Crystal record: ZrCu2Ga (P63/mmc)

The starting structure is a calculated one from the Alexandria database (agm002334601).

Method
We optimised the atoms and lattice with plane-wave r2SCAN in our DFT code, keeping the symmetry. We then ran the hybrid HSE06 (our DFT code) on the result. For comparison we relaxed it with PBEsol (our DFT code) and the machine-learned potential PET-OMat-S.

Computing times, on virtual CPUs of a shared AMD EPYC server
Method | k-points | One run
r2SCAN (our DFT code) | 11×11×5 | 53 s on 1 CPU
r2SCAN (VASP) | 11×11×5 | not given
PBEsol (our DFT code) | 11×11×5 | 37 s on 1 CPU
r2SCAN (our DFT code, second run) | 11×11×5 | 91 s on 2 CPUs
HSE06 (our DFT code) | 10×10×5 | 2.1 min on 8 CPUs
PET-OMat-S | n/a | under 1 s on 1 CPU
One run is the wall time to compute the 8-atom cell from scratch, at fixed geometry with those k-points, plus any analysis of its bands, orbitals and charges, which differs between methods.

HSE06 tends to make a metal's bands too wide and its moments too large, so a GGA is often nearer to measurement. The density of states is a broadened average over interpolated bands, and can be 20% or more from the value at the Fermi level itself.

Structure
The crystal is hexagonal (P63/mmc). Its primitive cell in fractional coordinates:
a, b, c = 4.169, 4.169, 8.037 Å; α, β, γ = 90°, 90°, 120°
Cu 0.3333 0.6667 0.5905
Cu 0.6667 0.3333 0.4095
Cu 0.6667 0.3333 0.0905
Cu 0.3333 0.6667 0.9095
Ga 0 0 0
Ga 0 0 0.5
Zr 0.3333 0.6667 0.25
Zr 0.6667 0.3333 0.75

Properties
Formation energy (eV/atom): r2SCAN gives −0.373, PBEsol gives −0.371, PET-OMat-S gives −0.332
Volume per atom (Å³): r2SCAN gives 15.12, PBEsol gives 14.85, PET-OMat-S gives 15.45
Bulk modulus (GPa): PBEsol gives 144, PET-OMat-S gives 122
Density of states at E_F (states/eV per atom): r2SCAN gives 0.42, HSE06 gives 0.32, PBEsol gives 0.43
Shear modulus (GPa): PBEsol gives 66, PET-OMat-S gives 53
Debye temperature from elasticity (K): PBEsol gives 386, PET-OMat-S gives 350
Highest phonon at Γ (cm⁻¹): PBEsol gives 231, PET-OMat-S gives 220

It has no band gap in r2SCAN. It has none in HSE06 either.

Stability
At 0 K, PBEsol finds no imaginary vibration at the zone centre.